Relaxed structures: ScCrS3

In ScCrS3, one Sc atom in 6 was replaced by Ca, Lu or Hf. All runs used one cell of 30 atoms, in which the atoms and the lattice relaxed.

ScCrS3 (R-3), spin-polarized, relaxed in r2SCAN:
{"group": "R-3", "cell": {"a": 6.246, "c": 16.936}, "sites": [["Cr", "6c", 0, 0, 0.3405], ["S", "18f", 0.0151, 0.3176, 0.2543], ["Sc", "6c", 0, 0, 0.1518]]}

ScCrS3 (R-3), spin-polarized, relaxed in PBEsol:
{"group": "R-3", "cell": {"a": 6.167, "c": 16.636}, "sites": [["Cr", "6c", 0, 0, 0.3396], ["S", "18f", 0.0121, 0.3625, 0.9219], ["Sc", "6c", 0, 0, 0.1533]]}

Ca substituting for Sc in ScCrS3 (R-3), 1 in 6, spin-polarized, relaxed in r2SCAN:
30
Lattice="3.1416 -5.4413 0 3.1416 5.4413 0 0 0 16.9551" pbc="T T T"
Cr 3.142 -1.814 0.119
S 2.212 0.084 1.373
S 5.104 1.874 1.373
S 2.108 3.483 1.373
Sc 0 0 2.613
Sc 3.142 1.814 3.083
S 4.052 -3.714 4.335
S 1.04 -1.652 4.335
S 4.332 -0.075 4.335
Cr 3.142 -1.814 5.533
Cr 0 0 5.789
S 2.245 -3.538 6.992
S 5.083 -1.728 6.992
S 2.097 -0.175 6.992
Sc 3.142 1.814 8.208
Sc 3.142 -1.814 8.731
S 4.209 0.178 9.923
S 1.191 1.708 9.923
S 4.025 3.556 9.923
Cr 0 0 11.193
Cr 3.142 1.814 11.389
S 1.993 0.077 12.552
S 5.22 1.688 12.552
S 2.212 3.677 12.552
Sc 3.142 -1.814 13.839
Ca 0 0 14.532
S 4.314 -3.285 15.634
S 1.281 -2.094 15.634
S 3.829 -0.063 15.634
Cr 3.142 1.814 16.87

Ca substituting for Sc in ScCrS3 (R-3), 1 in 6, spin-polarized, relaxed in PBEsol:
30
Lattice="3.0984 -5.3665 0 3.0984 5.3665 0 0 0 16.6844" pbc="T T T"
Cr 3.098 -1.789 0.114
S 2.181 0.063 1.343
S 5.052 1.858 1.343
S 2.062 3.446 1.343
Sc 0 0 2.601
Sc 3.098 1.789 3.012
S 3.997 -3.642 4.283
S 1.044 -1.64 4.283
S 4.254 -0.084 4.283
Cr 3.098 -1.789 5.462
Cr 0 0 5.677
S 2.217 -3.511 6.862
S 5.03 -1.691 6.862
S 2.048 -0.165 6.862
Sc 3.098 1.789 8.104
Sc 3.098 -1.789 8.567
S 4.165 0.166 9.773
S 1.16 1.677 9.773
S 3.97 3.524 9.773
Cr 0 0 11.016
Cr 3.098 1.789 11.19
S 1.959 0.095 12.34
S 5.135 1.649 12.34
S 2.201 3.623 12.34
Sc 3.098 -1.789 13.604
Ca 0 0 14.328
S 4.289 -3.21 15.385
S 1.272 -2.109 15.385
S 3.734 -0.047 15.385
Cr 3.098 1.789 16.629

Lu substituting for Sc in ScCrS3 (R-3), 1 in 6, spin-polarized, relaxed in r2SCAN:
30
Lattice="3.1352 -5.4303 0 3.1352 5.4303 0 0 0 16.9896" pbc="T T T"
Cr 3.135 -1.81 0.153
S 2.223 0.089 1.368
S 5.082 1.881 1.368
S 2.1 3.461 1.368
Sc 0 0 2.604
Sc 3.135 1.81 3.102
S 4.038 -3.707 4.335
S 1.04 -1.644 4.335
S 4.327 -0.079 4.335
Cr 3.135 -1.81 5.543
Cr 0 0 5.793
S 2.238 -3.532 7.003
S 5.075 -1.726 7.003
S 2.093 -0.172 7.003
Sc 3.135 1.81 8.221
Sc 3.135 -1.81 8.741
S 4.183 0.174 9.957
S 1.194 1.72 9.957
S 4.028 3.536 9.957
Cr 0 0 11.173
Cr 3.135 1.81 11.413
S 1.96 0.071 12.624
S 5.229 1.662 12.624
S 2.216 3.697 12.624
Sc 3.135 -1.81 13.876
Lu 0 0 14.458
S 4.218 -3.384 15.667
S 1.231 -1.961 15.667
S 3.957 -0.085 15.667
Cr 3.135 1.81 16.906

Lu substituting for Sc in ScCrS3 (R-3), 1 in 6, spin-polarized, relaxed in PBEsol:
30
Lattice="3.096 -5.3625 0 3.096 5.3625 0 0 0 16.6833" pbc="T T T"
Cr 3.096 -1.787 0.142
S 2.196 0.069 1.332
S 5.035 1.867 1.332
S 2.057 3.426 1.332
Sc 0 0 2.584
Sc 3.096 1.787 3.024
S 3.987 -3.642 4.272
S 1.045 -1.632 4.272
S 4.257 -0.089 4.272
Cr 3.096 -1.787 5.459
Cr 0 0 5.674
S 2.213 -3.507 6.863
S 5.027 -1.693 6.863
S 2.048 -0.163 6.863
Sc 3.096 1.787 8.095
Sc 3.096 -1.787 8.558
S 4.148 0.164 9.789
S 1.165 1.688 9.789
S 3.976 3.51 9.789
Cr 0 0 10.982
Cr 3.096 1.787 11.19
S 1.948 0.079 12.379
S 5.149 1.648 12.379
S 2.19 3.636 12.379
Sc 3.096 -1.787 13.646
Lu 0 0 14.182
S 4.186 -3.341 15.395
S 1.206 -1.955 15.395
S 3.896 -0.067 15.395
Cr 3.096 1.787 16.622

Hf substituting for Sc in ScCrS3 (R-3), 1 in 6, spin-polarized, relaxed in r2SCAN:
30
Lattice="3.123 -5.4092 0 3.123 5.4092 0 0 0 16.9849" pbc="T T T"
Cr 3.123 -1.803 0.155
S 2.231 0.084 1.352
S 5.058 1.891 1.352
S 2.08 3.435 1.352
Sc 0 0 2.589
Sc 3.123 1.803 3.1
S 4.018 -3.69 4.32
S 1.041 -1.635 4.32
S 4.31 -0.084 4.32
Cr 3.123 -1.803 5.539
Cr 0 0 5.783
S 2.224 -3.523 7.002
S 5.062 -1.722 7.002
S 2.083 -0.165 7.002
Sc 3.123 1.803 8.23
Sc 3.123 -1.803 8.727
S 4.157 0.164 9.976
S 1.186 1.727 9.976
S 4.025 3.519 9.976
Cr 0 0 11.16
Cr 3.123 1.803 11.431
S 1.938 0.07 12.679
S 5.217 1.643 12.679
S 2.214 3.696 12.679
Sc 3.123 -1.803 13.929
Hf 0 0 14.359
S 4.137 -3.488 15.634
S 1.157 -1.839 15.634
S 4.075 -0.083 15.634
Cr 3.123 1.803 16.885

Hf substituting for Sc in ScCrS3 (R-3), 1 in 6, spin-polarized, relaxed in PBEsol:
30
Lattice="3.0772 -5.3299 0 3.0772 5.3299 0 0 0 16.6679" pbc="T T T"
Cr 3.077 -1.777 0.111
S 2.203 0.06 1.301
S 5.001 1.877 1.301
S 2.028 3.392 1.301
Sc 0 0 2.56
Sc 3.077 1.777 3.008
S 3.96 -3.617 4.25
S 1.042 -1.621 4.25
S 4.229 -0.092 4.25
Cr 3.077 -1.777 5.452
Cr 0 0 5.659
S 2.191 -3.49 6.859
S 5.004 -1.687 6.859
S 2.036 -0.152 6.859
Sc 3.077 1.777 8.108
Sc 3.077 -1.777 8.548
S 4.124 0.154 9.812
S 1.148 1.681 9.812
S 3.959 3.495 9.812
Cr 0 0 11.008
Cr 3.077 1.777 11.201
S 1.947 0.073 12.417
S 5.118 1.649 12.417
S 2.167 3.607 12.417
Sc 3.077 -1.777 13.723
Hf 0 0 14.038
S 4.094 -3.455 15.371
S 1.116 -1.818 15.371
S 4.022 -0.057 15.371
Cr 3.077 1.777 16.575
